Relaxed structures: Nb5W4

Films of Nb5W4 were cut with (100) or (110) faces. Each has the bulk's composition, and bare surfaces. The in-plane lattice was held at the bulk's, and all atoms relaxed.

The (100) surface of Nb5W4 (I4/mmm), 9.7 Å film, relaxed in r2SCAN:
18
Lattice="9.7302 0 0 0 3.2232 0 0 0 21.1366" pbc="T T F"
Nb 0 0 6.399
W 2.91 0 6.702
W 6.82 0 6.702
Nb 4.865 1.612 7.983
Nb 1.59 1.612 8.193
Nb 8.14 1.612 8.193
W 3.221 0 9.732
W 6.509 0 9.732
Nb 0 0 9.889
Nb 4.865 1.612 11.248
W 1.644 1.612 11.405
W 8.086 1.612 11.405
Nb 3.275 0 12.943
Nb 6.455 0 12.943
Nb 0 0 13.153
W 1.955 1.612 14.435
W 7.776 1.612 14.435
Nb 4.865 1.612 14.738

The (100) surface of Nb5W4 (I4/mmm), 9.7 Å film, relaxed in PBEsol:
18
Lattice="9.6587 0 0 0 3.201 0 0 0 21.1366" pbc="T T F"
Nb 0 0 6.44
W 2.911 0 6.73
W 6.748 0 6.73
Nb 4.829 1.601 7.997
Nb 1.576 1.601 8.212
Nb 8.083 1.601 8.212
W 3.2 0 9.734
W 6.459 0 9.734
Nb 0 0 9.88
Nb 4.829 1.601 11.256
W 1.63 1.601 11.403
W 8.029 1.601 11.403
Nb 3.254 0 12.925
Nb 6.405 0 12.925
Nb 0 0 13.14
W 1.919 1.601 14.407
W 7.74 1.601 14.407
Nb 4.829 1.601 14.697

The (110) surface of Nb5W4 (I4/mmm), 13.7 Å film, relaxed in r2SCAN:
18
Lattice="3.2232 0 0 -1.6116 6.8803 0 0 0 24.4352" pbc="T T F"
Nb 1.612 2.22 6.519
Nb 0 4.66 6.519
W 0 0 6.614
W 0 2.331 8.748
W 1.612 4.55 8.748
Nb 1.612 0 8.796
Nb 1.612 2.261 11.037
Nb 0 4.619 11.037
W 0 0 11.105
W 1.612 0 13.33
Nb 0 2.261 13.398
Nb 1.612 4.619 13.398
Nb 0 0 15.639
W 1.612 2.331 15.688
W 0 4.55 15.688
W 1.612 0 17.821
Nb 0 2.22 17.917
Nb 1.612 4.66 17.917

The (110) surface of Nb5W4 (I4/mmm), 13.7 Å film, relaxed in PBEsol:
18
Lattice="3.201 0 0 -1.6005 6.8298 0 0 0 24.4352" pbc="T T F"
W 0 0 6.65
Nb 1.601 2.214 6.558
Nb 0 4.616 6.558
Nb 1.601 0 8.819
W 0 2.311 8.775
W 1.601 4.519 8.775
Nb 1.601 2.249 11.049
Nb 0 4.581 11.049
W 0 0 11.11
W 1.601 0 13.325
Nb 0 2.249 13.386
Nb 1.601 4.581 13.386
Nb 0 0 15.617
W 1.601 2.311 15.66
W 0 4.519 15.66
W 1.601 0 17.785
Nb 0 2.214 17.877
Nb 1.601 4.616 17.877
